Relaxed structures: Hf3ZrO

In Hf3ZrO, one Zr atom in 7 was replaced by Ti or Sn. All runs used one cell of 35 atoms, in which the atoms and the lattice relaxed.

Hf3ZrO (R-3m), relaxed in r2SCAN:
{"group": "R-3m", "cell": {"a": 6.377, "c": 7.807}, "sites": [["Hf", "9e", 0, 0.5, 0], ["O", "3b", 0, 0, 0.5], ["Zr", "3a", 0, 0, 0]]}

Hf3ZrO (started in R-3m), relaxed in PBEsol:
{"group": "Pm-3m", "cell": {"a": 4.464}, "sites": [["Hf", "3c", 0, 0.5, 0.5], ["O", "1b", 0.5, 0.5, 0.5], ["Zr", "1a", 0, 0, 0]]}

Ti substituting for Zr in Hf3ZrO (R-3m), 1 in 7, relaxed in r2SCAN:
{"group": "R-3", "cell": {"a": 16.829, "c": 7.788}, "sites": [["Hf", "9e", 0, 0.5, 0], ["Hf", "18f", 0.0233, 0.1176, 0.3301], ["Hf", "18f", 0.0234, 0.6183, 0.3354], ["Hf", "18f", 0.0703, 0.859, 0.0005], ["O", "3b", 0, 0, 0.5], ["O", "18f", 0.0475, 0.2376, 0.1662], ["Ti", "3a", 0, 0, 0], ["Zr", "18f", 0.0477, 0.2386, 0.6653]]}

Ti substituting for Zr in Hf3ZrO (R-3m), 1 in 7, relaxed in PBEsol:
{"group": "R-3", "cell": {"a": 16.665, "c": 7.714}, "sites": [["Hf", "9e", 0, 0.5, 0], ["Hf", "18f", 0.0232, 0.1176, 0.3302], ["Hf", "18f", 0.0233, 0.6182, 0.3354], ["Hf", "18f", 0.0702, 0.8589, 0.0007], ["O", "3b", 0, 0, 0.5], ["O", "18f", 0.0475, 0.2377, 0.1663], ["Ti", "3a", 0, 0, 0], ["Zr", "18f", 0.0477, 0.2386, 0.6652]]}

Sn substituting for Zr in Hf3ZrO (R-3m), 1 in 7, relaxed in r2SCAN:
{"group": "R-3", "cell": {"a": 16.851, "c": 7.815}, "sites": [["Hf", "9e", 0, 0.5, 0], ["Hf", "18f", 0.0235, 0.6185, 0.335], ["Hf", "18f", 0.0241, 0.1189, 0.3334], ["Hf", "18f", 0.0713, 0.8568, 0.0005], ["O", "3b", 0, 0, 0.5], ["O", "18f", 0.0474, 0.2369, 0.1659], ["Sn", "3a", 0, 0, 0], ["Zr", "18f", 0.0477, 0.2395, 0.6644]]}

Sn substituting for Zr in Hf3ZrO (R-3m), 1 in 7, relaxed in PBEsol:
{"group": "R-3", "cell": {"a": 16.692, "c": 7.739}, "sites": [["Hf", "9e", 0, 0.5, 0], ["Hf", "18f", 0.0236, 0.6183, 0.3351], ["Hf", "18f", 0.0243, 0.1188, 0.3326], ["Hf", "18f", 0.071, 0.8574, 0.0003], ["O", "3b", 0, 0, 0.5], ["O", "18f", 0.0475, 0.2374, 0.1662], ["Sn", "3a", 0, 0, 0], ["Zr", "18f", 0.0478, 0.2397, 0.6649]]}
